Computed properties of Nb4CN (I-4m2)

This crystal was modelled from Ti4CN (I-4m2; itself made from Ti2N by substitution) by replacing Ti by Nb.

How was it computed?
Structure relaxed by r2SCAN in our DFT code. Relaxed separately: PBEsol (our DFT code).

Computing times, on virtual CPUs of a shared AMD EPYC server
Method | k-points | One run
r2SCAN (our DFT code) | 12×12×12 | 69 s on 1 CPU
PBEsol (our DFT code) | 12×12×12 | 52 s on 1 CPU
OFR2 (VASP) | 12×12×12 | not given
r2SCAN+SOC (our DFT code) | 12×12×12 | 72 s on 2 CPUs
HSE06 (our DFT code) | 10×10×10 | 64 s on 8 CPUs
HISS (our DFT code) | 10×10×10 | 61 s on 8 CPUs
One run is the wall time to compute the 6-atom cell from scratch, at fixed geometry with those k-points, plus any analysis of its bands, orbitals and charges, which differs between methods.

The formation energy's elemental references include diamond-cubic C. The plasma energy is the unscreened one, from the bands' slopes on the Fermi surface, which was sampled on a fine grid of its own, and not on the k-mesh. It is not the plasmon's energy, which is shifted by transitions between bands. Among metals that have been measured, Drude fits to optical data mostly come within 10% of such values for simple and noble metals. They are up to about 40% lower for transition metals and their compounds, and lower still for strongly correlated ones. The mean over directions is a root mean square, and can be far from the value in any one direction: here the values in the basal plane and along c differ by a factor of up to 1.7. The product ρλ of resistivity and mean free path follows from the Fermi surface alone, which was sampled on a fine grid of its own, and not on the k-mesh. It assumes one mean free path λ for all electrons, and gives neither ρ nor λ by itself. The smaller it is, the less resistivity a thin film's or wire's surfaces add. As a guide to real films it is rough: among metals that have been measured, fits to resistivity against thickness match it for some, and are larger for most, at times tenfold. The mean over directions is a harmonic one, and can be far from the value in any one direction: here the values in the basal plane and along c differ by a factor of up to 2.6.

Where are the atoms?
data_Nb4CN
_symmetry_space_group_name_H-M 'I-4m2'
_symmetry_Int_Tables_number 119
_cell_length_a 4.399
_cell_length_b 4.399
_cell_length_c 8.702
_cell_angle_alpha 90
_cell_angle_beta 90
_cell_angle_gamma 90
loop_
_atom_site_label
_atom_site_fract_x
_atom_site_fract_y
_atom_site_fract_z
C1 0 0 0
N1 0 0.5 0.25
Nb1 0 0.5 0.009
Nb2 0 0 0.2428

What does the calculation predict?
Formation energy (eV/atom): r2SCAN gives −0.702, PBEsol gives −0.698
Volume per atom (Å³): r2SCAN gives 14.03, PBEsol gives 13.74
Drude plasma energy (mean over directions), in eV: r2SCAN gives 3.35, PBEsol gives 3.33
Resistivity times mean free path, ρλ (mean over directions), in 10⁻¹⁶ Ω m²: r2SCAN gives 12.3, PBEsol gives 12.2

It has no band gap in r2SCAN, and the states at the Fermi level are mainly Nb d. It has none in HSE06 or HISS either.

What is known of its stability?
At 0 K, r2SCAN finds an imaginary vibration in a supercell of 384 atoms, which may only come from too few k-points, though PBEsol finds no imaginary vibration in a supercell of 384 atoms.